Relaxed structures: Sc2In2Al3N7

Biaxial strain was applied to Sc2In2Al3N7 in the (0001) plane. Positive strain is tensile. Indices refer to the conventional cell of the ordered crystal (R3m). The atoms and the rest of the lattice relaxed, so that the only stress is the imposed one.

Sc2In2Al3N7 (R3m), -1% biaxial strain in the (0001) plane, relaxed in r2SCAN (VASP):
{"group": "R3m", "cell": {"a": 3.053, "c": 53.374}, "sites": [["Al", "3a", 0, 0, 0.145], ["Al", "3a", 0, 0, 0.284], ["Al", "3a", 0, 0, 0.855], ["In", "3a", 0, 0, 0.5695], ["In", "3a", 0, 0, 0.9986], ["N", "3a", 0, 0, 0.0741], ["N", "3a", 0, 0, 0.2089], ["N", "3a", 0, 0, 0.3583], ["N", "3a", 0, 0, 0.4999], ["N", "3a", 0, 0, 0.638], ["N", "3a", 0, 0, 0.7906], ["N", "3a", 0, 0, 0.9299], ["Sc", "3a", 0, 0, 0.4324], ["Sc", "3a", 0, 0, 0.7159]]}

Sc2In2Al3N7 (R3m), -1% biaxial strain in the (0001) plane, relaxed in PBEsol (VASP):
{"group": "R3m", "cell": {"a": 3.048, "c": 53.221}, "sites": [["Al", "3a", 0, 0, 0.1451], ["Al", "3a", 0, 0, 0.7158], ["Al", "3a", 0, 0, 0.8553], ["In", "3a", 0, 0, 0.0011], ["In", "3a", 0, 0, 0.4305], ["N", "3a", 0, 0, 0.07], ["N", "3a", 0, 0, 0.2098], ["N", "3a", 0, 0, 0.3618], ["N", "3a", 0, 0, 0.5003], ["N", "3a", 0, 0, 0.6414], ["N", "3a", 0, 0, 0.7912], ["N", "3a", 0, 0, 0.9259], ["Sc", "3a", 0, 0, 0.284], ["Sc", "3a", 0, 0, 0.5678]]}

Sc2In2Al3N7 (R3m), -2% biaxial strain in the (0001) plane, relaxed in r2SCAN (VASP):
{"group": "R3m", "cell": {"a": 3.023, "c": 53.574}, "sites": [["Al", "3a", 0, 0, 0.1451], ["Al", "3a", 0, 0, 0.716], ["Al", "3a", 0, 0, 0.855], ["In", "3a", 0, 0, 0.0015], ["In", "3a", 0, 0, 0.4306], ["N", "3a", 0, 0, 0.0701], ["N", "3a", 0, 0, 0.2093], ["N", "3a", 0, 0, 0.3621], ["N", "3a", 0, 0, 0.5001], ["N", "3a", 0, 0, 0.6417], ["N", "3a", 0, 0, 0.7912], ["N", "3a", 0, 0, 0.9258], ["Sc", "3a", 0, 0, 0.2841], ["Sc", "3a", 0, 0, 0.5676]]}

Sc2In2Al3N7 (R3m), -2% biaxial strain in the (0001) plane, relaxed in PBEsol (VASP):
{"group": "R3m", "cell": {"a": 3.017, "c": 53.438}, "sites": [["Al", "3a", 0, 0, 0.1447], ["Al", "3a", 0, 0, 0.2841], ["Al", "3a", 0, 0, 0.8548], ["In", "3a", 0, 0, 0.5695], ["In", "3a", 0, 0, 0.9988], ["N", "3a", 0, 0, 0.0741], ["N", "3a", 0, 0, 0.2088], ["N", "3a", 0, 0, 0.3586], ["N", "3a", 0, 0, 0.4997], ["N", "3a", 0, 0, 0.6381], ["N", "3a", 0, 0, 0.7903], ["N", "3a", 0, 0, 0.93], ["Sc", "3a", 0, 0, 0.4323], ["Sc", "3a", 0, 0, 0.7161]]}

Sc2In2Al3N7 (R3m), -3% biaxial strain in the (0001) plane, relaxed in r2SCAN (VASP):
{"group": "R3m", "cell": {"a": 2.992, "c": 53.777}, "sites": [["Al", "3a", 0, 0, 0.1451], ["Al", "3a", 0, 0, 0.7161], ["Al", "3a", 0, 0, 0.8549], ["In", "3a", 0, 0, 0.0015], ["In", "3a", 0, 0, 0.4306], ["N", "3a", 0, 0, 0.0701], ["N", "3a", 0, 0, 0.2092], ["N", "3a", 0, 0, 0.3622], ["N", "3a", 0, 0, 0.5], ["N", "3a", 0, 0, 0.6417], ["N", "3a", 0, 0, 0.7913], ["N", "3a", 0, 0, 0.9258], ["Sc", "3a", 0, 0, 0.284], ["Sc", "3a", 0, 0, 0.5675]]}

Sc2In2Al3N7 (R3m), -3% biaxial strain in the (0001) plane, relaxed in PBEsol (VASP):
{"group": "R3m", "cell": {"a": 2.986, "c": 53.66}, "sites": [["Al", "3a", 0, 0, 0.1452], ["Al", "3a", 0, 0, 0.7159], ["Al", "3a", 0, 0, 0.8552], ["In", "3a", 0, 0, 0.0012], ["In", "3a", 0, 0, 0.4306], ["N", "3a", 0, 0, 0.07], ["N", "3a", 0, 0, 0.2096], ["N", "3a", 0, 0, 0.362], ["N", "3a", 0, 0, 0.5002], ["N", "3a", 0, 0, 0.6414], ["N", "3a", 0, 0, 0.7913], ["N", "3a", 0, 0, 0.9258], ["Sc", "3a", 0, 0, 0.2839], ["Sc", "3a", 0, 0, 0.5677]]}

Sc2In2Al3N7 (R3m), -3% biaxial strain in the (0001) plane, other dimensions held, relaxed in r2SCAN (VASP):
{"group": "R3m", "cell": {"a": 2.992, "c": 53.175}, "sites": [["Al", "3a", 0, 0, 0.1451], ["Al", "3a", 0, 0, 0.7161], ["Al", "3a", 0, 0, 0.8549], ["In", "3a", 0, 0, 0.0015], ["In", "3a", 0, 0, 0.4306], ["N", "3a", 0, 0, 0.0701], ["N", "3a", 0, 0, 0.2092], ["N", "3a", 0, 0, 0.3622], ["N", "3a", 0, 0, 0.5], ["N", "3a", 0, 0, 0.6417], ["N", "3a", 0, 0, 0.7912], ["N", "3a", 0, 0, 0.9258], ["Sc", "3a", 0, 0, 0.284], ["Sc", "3a", 0, 0, 0.5675]]}

Sc2In2Al3N7 (R3m), -3% biaxial strain in the (0001) plane, other dimensions held, relaxed in PBEsol (VASP):
{"group": "R3m", "cell": {"a": 2.986, "c": 53.007}, "sites": [["Al", "3a", 0, 0, 0.1452], ["Al", "3a", 0, 0, 0.7159], ["Al", "3a", 0, 0, 0.8552], ["In", "3a", 0, 0, 0.0012], ["In", "3a", 0, 0, 0.4306], ["N", "3a", 0, 0, 0.07], ["N", "3a", 0, 0, 0.2096], ["N", "3a", 0, 0, 0.362], ["N", "3a", 0, 0, 0.5002], ["N", "3a", 0, 0, 0.6414], ["N", "3a", 0, 0, 0.7913], ["N", "3a", 0, 0, 0.9258], ["Sc", "3a", 0, 0, 0.2839], ["Sc", "3a", 0, 0, 0.5677]]}
